Relaxed structures: Ni3Se4

In Ni3Se4, every Se atom was replaced by S or Te. Each began in the structure of Ni3Se4, and the atoms and the lattice relaxed within its symmetry.

Ni3Se4 (R-3m), relaxed in r2SCAN+rVV10 (VASP):
{"group": "R-3m", "cell": {"a": 3.545, "c": 33.073}, "sites": [["Ni", "3a", 0, 0, 0], ["Ni", "6c", 0, 0, 0.1467], ["Se", "6c", 0, 0, 0.2966], ["Se", "6c", 0, 0, 0.4489]]}

Ni3Se4 (R-3m), relaxed in vdW-DF2 (VASP):
{"group": "R-3m", "cell": {"a": 3.686, "c": 35.825}, "sites": [["Ni", "3a", 0, 0, 0], ["Ni", "6c", 0, 0, 0.146], ["Se", "6c", 0, 0, 0.2977], ["Se", "6c", 0, 0, 0.4493]]}

Ni3S4 (R-3m), relaxed in r2SCAN+rVV10 (VASP):
{"group": "R-3m", "cell": {"a": 3.353, "c": 32.273}, "sites": [["Ni", "3a", 0, 0, 0], ["Ni", "6c", 0, 0, 0.1434], ["S", "6c", 0, 0, 0.2976], ["S", "6c", 0, 0, 0.4479]]}

Ni3S4 (R-3m), relaxed in rev-vdW-DF2 (VASP):
{"group": "R-3m", "cell": {"a": 3.376, "c": 31.663}, "sites": [["Ni", "3a", 0, 0, 0], ["Ni", "6c", 0, 0, 0.1429], ["S", "6c", 0, 0, 0.297], ["S", "6c", 0, 0, 0.4466]]}

Ni3S4 (R-3m), relaxed in vdW-DF2 (VASP):
{"group": "R-3m", "cell": {"a": 3.474, "c": 34.966}, "sites": [["Ni", "3a", 0, 0, 0], ["Ni", "6c", 0, 0, 0.1427], ["S", "6c", 0, 0, 0.299], ["S", "6c", 0, 0, 0.4486]]}

Ni3Te4 (R-3m), relaxed in rev-vdW-DF2 (VASP):
{"group": "R-3m", "cell": {"a": 3.845, "c": 34.433}, "sites": [["Ni", "3a", 0, 0, 0], ["Ni", "6c", 0, 0, 0.151], ["Te", "6c", 0, 0, 0.2952], ["Te", "6c", 0, 0, 0.4503]]}

Ni3Te4 (R-3m), relaxed in vdW-DF2 (VASP):
{"group": "R-3m", "cell": {"a": 3.979, "c": 37.943}, "sites": [["Ni", "3a", 0, 0, 0], ["Ni", "6c", 0, 0, 0.1501], ["Te", "6c", 0, 0, 0.297], ["Te", "6c", 0, 0, 0.452]]}

Ni3Te4 (R-3m), held on the lattice of Ni3Se4, relaxed in r2SCAN+rVV10 (VASP):
{"group": "R-3m", "cell": {"a": 3.544, "c": 33.083}, "sites": [["Ni", "3a", 0, 0, 0], ["Ni", "6c", 0, 0, 0.15], ["Te", "6c", 0, 0, 0.2925], ["Te", "6c", 0, 0, 0.4464]]}

Ni3Te4 (R-3m), held on the lattice of Ni3Se4, relaxed in rev-vdW-DF2 (VASP):
{"group": "R-3m", "cell": {"a": 3.571, "c": 32.619}, "sites": [["Ni", "3a", 0, 0, 0], ["Ni", "6c", 0, 0, 0.1502], ["Te", "6c", 0, 0, 0.2921], ["Te", "6c", 0, 0, 0.446]]}

Ni3Te4 (R-3m), held on the lattice of Ni3Se4, relaxed in vdW-DF2 (VASP):
{"group": "R-3m", "cell": {"a": 3.686, "c": 35.829}, "sites": [["Ni", "3a", 0, 0, 0], ["Ni", "6c", 0, 0, 0.1498], ["Te", "6c", 0, 0, 0.2936], ["Te", "6c", 0, 0, 0.4475]]}
